Relaxed structures: Ti17AlS18

A second Al atom was put on Ti sites at different distances from the first, in Al-doped TiS. All runs used one cell of 36 atoms, in which the atoms and the lattice relaxed.

Ti17AlS18 (R3m), relaxed in r2SCAN:
{"group": "R3m", "cell": {"a": 9.795, "c": 19.321}, "sites": [["Al", "3a", 0, 0, 0.0001], ["S", "9b", 0.2214, 0.1107, 0.9152], ["S", "9b", 0.2216, 0.1108, 0.0848], ["S", "9b", 0.2221, 0.111, 0.4167], ["S", "9b", 0.2221, 0.4442, 0.9171], ["S", "9b", 0.2221, 0.4442, 0.4161], ["S", "9b", 0.2222, 0.4444, 0.25], ["Ti", "3a", 0, 0, 0.1681], ["Ti", "3a", 0, 0, 0.3334], ["Ti", "3a", 0, 0, 0.4998], ["Ti", "3a", 0, 0, 0.6665], ["Ti", "3a", 0, 0, 0.832], ["Ti", "18c", 0.0005, 0.3337, 0], ["Ti", "18c", 0.0008, 0.3338, 0.5]]}

Ti17AlS18 (R3m), relaxed in PBEsol:
{"group": "R3m", "cell": {"a": 9.666, "c": 19.165}, "sites": [["Al", "3a", 0, 0, 0.0001], ["S", "9b", 0.222, 0.111, 0.4167], ["S", "9b", 0.222, 0.4441, 0.9171], ["S", "9b", 0.2221, 0.4441, 0.4161], ["S", "9b", 0.2221, 0.4442, 0.7518], ["S", "9b", 0.2222, 0.1111, 0.9149], ["S", "9b", 0.2222, 0.4444, 0.25], ["Ti", "3a", 0, 0, 0.168], ["Ti", "3a", 0, 0, 0.3334], ["Ti", "3a", 0, 0, 0.4998], ["Ti", "3a", 0, 0, 0.6665], ["Ti", "3a", 0, 0, 0.8322], ["Ti", "18c", 0.0002, 0.3335, 0], ["Ti", "18c", 0.0008, 0.3336, 0.5]]}

Ti17AlS18 (R3m), relaxed in r2SCAN+D3(BJ):
{"group": "R3m", "cell": {"a": 9.721, "c": 19.236}, "sites": [["Al", "3a", 0, 0, 0], ["S", "9b", 0.2212, 0.1106, 0.9153], ["S", "9b", 0.2214, 0.1107, 0.0847], ["S", "9b", 0.2221, 0.4441, 0.9171], ["S", "9b", 0.2221, 0.4442, 0.4161], ["S", "9b", 0.2221, 0.1111, 0.4167], ["S", "9b", 0.2222, 0.4444, 0.25], ["Ti", "3a", 0, 0, 0.168], ["Ti", "3a", 0, 0, 0.3335], ["Ti", "3a", 0, 0, 0.4998], ["Ti", "3a", 0, 0, 0.6665], ["Ti", "3a", 0, 0, 0.8321], ["Ti", "18c", 0.0004, 0.3336, 0], ["Ti", "18c", 0.0008, 0.3338, 0.5]]}

Ti8AlS9 (R3m), close pair, relaxed in r2SCAN:
{"group": "R3m", "cell": {"a": 9.815, "c": 19.291}, "sites": [["Al", "3a", 0, 0, 0.0004], ["Al", "3a", 0, 0, 0.1663], ["S", "9b", 0.2209, 0.1104, 0.2507], ["S", "9b", 0.2214, 0.1107, 0.916], ["S", "9b", 0.2218, 0.4436, 0.75], ["S", "9b", 0.2219, 0.1109, 0.5832], ["S", "9b", 0.2219, 0.1109, 0.7497], ["S", "9b", 0.2222, 0.4444, 0.0837], ["Ti", "3a", 0, 0, 0.3346], ["Ti", "3a", 0, 0, 0.4998], ["Ti", "3a", 0, 0, 0.6663], ["Ti", "3a", 0, 0, 0.8325], ["Ti", "18c", 0.0003, 0.3346, 0], ["Ti", "18c", 0.0023, 0.3334, 0.5]]}

Ti8AlS9 (R3m), close pair, relaxed in PBEsol:
{"group": "R3m", "cell": {"a": 9.691, "c": 19.138}, "sites": [["Al", "3a", 0, 0, 0.0008], ["Al", "3a", 0, 0, 0.166], ["S", "9b", 0.2209, 0.4418, 0.75], ["S", "9b", 0.2217, 0.1109, 0.251], ["S", "9b", 0.2218, 0.1109, 0.5831], ["S", "9b", 0.2219, 0.1109, 0.7497], ["S", "9b", 0.2222, 0.4444, 0.0837], ["S", "9b", 0.2222, 0.4444, 0.5824], ["Ti", "3a", 0, 0, 0.3345], ["Ti", "3a", 0, 0, 0.4997], ["Ti", "3a", 0, 0, 0.6663], ["Ti", "3a", 0, 0, 0.8327], ["Ti", "18c", 0.0013, 0.3334, 0.3333], ["Ti", "18c", 0.0024, 0.3335, 0.5]]}

Ti8AlS9 (R3m), close pair, relaxed in r2SCAN+D3(BJ):
{"group": "R3m", "cell": {"a": 9.742, "c": 19.202}, "sites": [["Al", "3a", 0, 0, 0.0004], ["Al", "3a", 0, 0, 0.1663], ["S", "9b", 0.2208, 0.1104, 0.2506], ["S", "9b", 0.2214, 0.1107, 0.9161], ["S", "9b", 0.2219, 0.4437, 0.75], ["S", "9b", 0.2219, 0.1109, 0.7497], ["S", "9b", 0.2219, 0.111, 0.5832], ["S", "9b", 0.2222, 0.4443, 0.0837], ["Ti", "3a", 0, 0, 0.3346], ["Ti", "3a", 0, 0, 0.4998], ["Ti", "3a", 0, 0, 0.6663], ["Ti", "3a", 0, 0, 0.8326], ["Ti", "18c", 0.0003, 0.3345, 0], ["Ti", "18c", 0.0021, 0.3335, 0.5]]}

Ti8AlS9 (Cc), middle pair, relaxed in r2SCAN:
{"group": "Cc", "cell": {"a": 14.102, "b": 9.794, "c": 8.581, "beta": 115.15}, "sites": [["Al", "4a", 0.0831, 0.0837, 0.4998], ["S", "4a", 0.111, 0.0825, 0.8056], ["S", "4a", 0.1112, 0.4167, 0.8057], ["S", "4a", 0.113, 0.2494, 0.3048], ["S", "4a", 0.2769, 0.4166, 0.639], ["S", "4a", 0.2777, 0.25, 0.1385], ["S", "4a", 0.2797, 0.0834, 0.6362], ["S", "4a", 0.4427, 0.4174, 0.4746], ["S", "4a", 0.4429, 0.2504, 0.974], ["S", "4a", 0.4453, 0.0838, 0.4722], ["Ti", "4a", 0.0837, 0.4172, 0.5003], ["Ti", "4a", 0.0841, 0.2493, 0.0008], ["Ti", "4a", 0.2494, 0.2494, 0.8326], ["Ti", "4a", 0.2497, 0.416, 0.3332], ["Ti", "4a", 0.2518, 0.0841, 0.3325], ["Ti", "4a", 0.4147, 0.4172, 0.1675], ["Ti", "4a", 0.4163, 0.25, 0.6663], ["Ti", "4a", 0.4167, 0.0826, 0.1662]]}

Ti8AlS9 (Cc), middle pair, relaxed in PBEsol:
{"group": "Cc", "cell": {"a": 13.981, "b": 9.67, "c": 8.495, "beta": 115.39}, "sites": [["Al", "4a", 0.083, 0.084, 0.4998], ["S", "4a", 0.1112, 0.0829, 0.806], ["S", "4a", 0.1113, 0.4168, 0.8057], ["S", "4a", 0.1132, 0.25, 0.304], ["S", "4a", 0.2769, 0.4166, 0.6389], ["S", "4a", 0.2777, 0.25, 0.1385], ["S", "4a", 0.2803, 0.0834, 0.6367], ["S", "4a", 0.4423, 0.4168, 0.4747], ["S", "4a", 0.4423, 0.2497, 0.9739], ["S", "4a", 0.4454, 0.0837, 0.4723], ["Ti", "4a", 0.0836, 0.4171, 0.5], ["Ti", "4a", 0.084, 0.2495, 0.0006], ["Ti", "4a", 0.2494, 0.2493, 0.8324], ["Ti", "4a", 0.2497, 0.4161, 0.3329], ["Ti", "4a", 0.2517, 0.0839, 0.3328], ["Ti", "4a", 0.4149, 0.417, 0.1675], ["Ti", "4a", 0.4165, 0.2497, 0.6667], ["Ti", "4a", 0.4168, 0.0825, 0.1665]]}

Ti8AlS9 (Cc), middle pair, relaxed in r2SCAN+D3(BJ):
{"group": "Cc", "cell": {"a": 14.03, "b": 9.72, "c": 8.531, "beta": 115.3}, "sites": [["Al", "4a", 0.083, 0.0838, 0.4997], ["S", "4a", 0.111, 0.0824, 0.8056], ["S", "4a", 0.1112, 0.4167, 0.8058], ["S", "4a", 0.113, 0.2492, 0.305], ["S", "4a", 0.2769, 0.4166, 0.639], ["S", "4a", 0.2777, 0.25, 0.1384], ["S", "4a", 0.2795, 0.0834, 0.6361], ["S", "4a", 0.4429, 0.4176, 0.4747], ["S", "4a", 0.443, 0.2505, 0.974], ["S", "4a", 0.4453, 0.0838, 0.4722], ["Ti", "4a", 0.0836, 0.417, 0.5003], ["Ti", "4a", 0.0841, 0.2491, 0.0008], ["Ti", "4a", 0.2493, 0.2492, 0.8324], ["Ti", "4a", 0.2497, 0.416, 0.3332], ["Ti", "4a", 0.2516, 0.0839, 0.3324], ["Ti", "4a", 0.4149, 0.4172, 0.1677], ["Ti", "4a", 0.4164, 0.2501, 0.6666], ["Ti", "4a", 0.4167, 0.0826, 0.1662]]}

Ti8AlS9 (R3m), far pair, relaxed in r2SCAN:
{"group": "R3m", "cell": {"a": 9.795, "c": 19.359}, "sites": [["Al", "3a", 0, 0, 0.3338], ["Al", "3a", 0, 0, 0.9995], ["S", "9b", 0.2215, 0.1108, 0.4181], ["S", "9b", 0.2216, 0.1108, 0.2491], ["S", "9b", 0.2217, 0.1108, 0.9152], ["S", "9b", 0.2218, 0.1109, 0.0843], ["S", "9b", 0.2221, 0.4441, 0.2504], ["S", "9b", 0.2222, 0.4443, 0.4162], ["Ti", "3a", 0, 0, 0.1668], ["Ti", "3a", 0, 0, 0.5014], ["Ti", "3a", 0, 0, 0.6666], ["Ti", "3a", 0, 0, 0.8318], ["Ti", "18c", 0.0001, 0.3338, 0], ["Ti", "18c", 0.0002, 0.3341, 0.5]]}

Ti8AlS9 (R3m), far pair, relaxed in PBEsol:
{"group": "R3m", "cell": {"a": 9.671, "c": 19.209}, "sites": [["Al", "3a", 0, 0, 0.3337], ["Al", "3a", 0, 0, 0.9996], ["S", "9b", 0.222, 0.444, 0.7513], ["S", "9b", 0.222, 0.444, 0.2505], ["S", "9b", 0.2221, 0.4443, 0.9155], ["S", "9b", 0.2222, 0.4443, 0.5815], ["S", "9b", 0.2222, 0.4444, 0.4162], ["S", "9b", 0.2222, 0.4444, 0.0851], ["Ti", "3a", 0, 0, 0.1668], ["Ti", "3a", 0, 0, 0.5013], ["Ti", "3a", 0, 0, 0.6666], ["Ti", "3a", 0, 0, 0.8319], ["Ti", "18c", 0.0002, 0.3335, 0], ["Ti", "18c", 0.0004, 0.3329, "5/6"]]}

Ti8AlS9 (R3m), far pair, relaxed in r2SCAN+D3(BJ):
{"group": "R3m", "cell": {"a": 9.721, "c": 19.269}, "sites": [["Al", "3a", 0, 0, 0.3338], ["Al", "3a", 0, 0, 0.9995], ["S", "9b", 0.2214, 0.1107, 0.418], ["S", "9b", 0.2215, 0.1107, 0.2492], ["S", "9b", 0.2216, 0.1108, 0.9153], ["S", "9b", 0.2217, 0.1109, 0.0841], ["S", "9b", 0.222, 0.4441, 0.2504], ["S", "9b", 0.2222, 0.4443, 0.4163], ["Ti", "3a", 0, 0, 0.1668], ["Ti", "3a", 0, 0, 0.5014], ["Ti", "3a", 0, 0, 0.6666], ["Ti", "3a", 0, 0, 0.8319], ["Ti", "18c", 0.0002, 0.3341, 0.5], ["Ti", "18c", 0.0002, 0.3331, 0.3333]]}
